Relaxed structures: FeIr3

In FeIr3, every Ir atom was replaced by Co, Cu or Pt. Each began in the structure of FeIr3, and the atoms and the lattice relaxed within its symmetry.

FeIr3 (Cmcm), spin-polarized, relaxed in PBEsol (VASP):
{"group": "Cmcm", "cell": {"a": 5.379, "b": 9.306, "c": 4.278}, "sites": [["Fe", "4c", 0, 0.3335, 0.25], ["Ir", "4c", 0, 0.1693, 0.75], ["Ir", "8g", 0.2449, 0.4148, 0.75]]}

FeCu3 (Cmcm), spin-polarized, relaxed in r2SCAN (VASP):
{"group": "Cmcm", "cell": {"a": 5.02, "b": 8.98, "c": 4.184}, "sites": [["Cu", "4c", 0, 0.1694, 0.25], ["Cu", "8g", 0.2496, 0.0794, 0.75], ["Fe", "4c", 0, 0.327, 0.75]]}

FePt3 (Cmcm), spin-polarized, not the ground state, relaxed in PBEsol (VASP):
{"group": "Cmcm", "cell": {"a": 5.468, "b": 9.387, "c": 4.466}, "sites": [["Fe", "4c", 0, 0.3321, 0.25], ["Pt", "4c", 0, 0.1674, 0.75], ["Pt", "8g", 0.2472, 0.4159, 0.75]]}

FePt3 (Cmcm), held on the lattice of FeIr3, spin-polarized, relaxed in PBEsol (VASP):
{"group": "Cmcm", "cell": {"a": 5.379, "b": 9.306, "c": 4.278}, "sites": [["Fe", "4c", 0, 0.3321, 0.25], ["Pt", "4c", 0, 0.1687, 0.75], ["Pt", "8g", 0.2464, 0.416, 0.75]]}
